Relaxed structures: Gd2CuO4

A uniaxial stress strained Gd2CuO4 along [100]. Positive strain is tensile. The atoms and the rest of the lattice relaxed, so that the only stress is the imposed one.

Gd2CuO4 (I4/mmm), -0.8% uniaxial strain along [100], spin-polarized, relaxed in PBEsol (VASP):
{"group": "Immm", "cell": {"a": 3.827, "b": 3.875, "c": 11.795}, "sites": [["Cu", "2a", 0, 0, 0], ["Gd", "4i", 0, 0, 0.35], ["O", "2b", 0, 0.5, 0.5], ["O", "2d", 0, 0.5, 0], ["O", "4j", 0, 0.5, 0.2511]]}

Gd2CuO4 (I4/mmm), -1.6% uniaxial strain along [100], spin-polarized, relaxed in PBEsol (VASP):
{"group": "Immm", "cell": {"a": 3.796, "b": 3.892, "c": 11.807}, "sites": [["Cu", "2a", 0, 0, 0], ["Gd", "4i", 0, 0, 0.3501], ["O", "2b", 0, 0.5, 0.5], ["O", "2d", 0, 0.5, 0], ["O", "4j", 0, 0.5, 0.2522]]}

Gd2CuO4 (I4/mmm), -2.4% uniaxial strain along [100], spin-polarized, relaxed in PBEsol (VASP):
{"group": "Immm", "cell": {"a": 3.765, "b": 3.91, "c": 11.821}, "sites": [["Cu", "2a", 0, 0, 0], ["Gd", "4i", 0, 0, 0.3502], ["O", "2b", 0, 0.5, 0.5], ["O", "2d", 0, 0.5, 0], ["O", "4j", 0, 0.5, 0.2534]]}

Gd2CuO4 (I4/mmm), -2.4% uniaxial strain along [100], other dimensions held, spin-polarized, relaxed in PBEsol (VASP):
{"group": "Immm", "cell": {"a": 3.765, "b": 3.858, "c": 11.784}, "sites": [["Cu", "2a", 0, 0, 0], ["Gd", "4i", 0, 0, 0.3507], ["O", "2b", 0, 0.5, 0.5], ["O", "2d", 0, 0.5, 0], ["O", "4j", 0, 0.5, 0.2523]]}
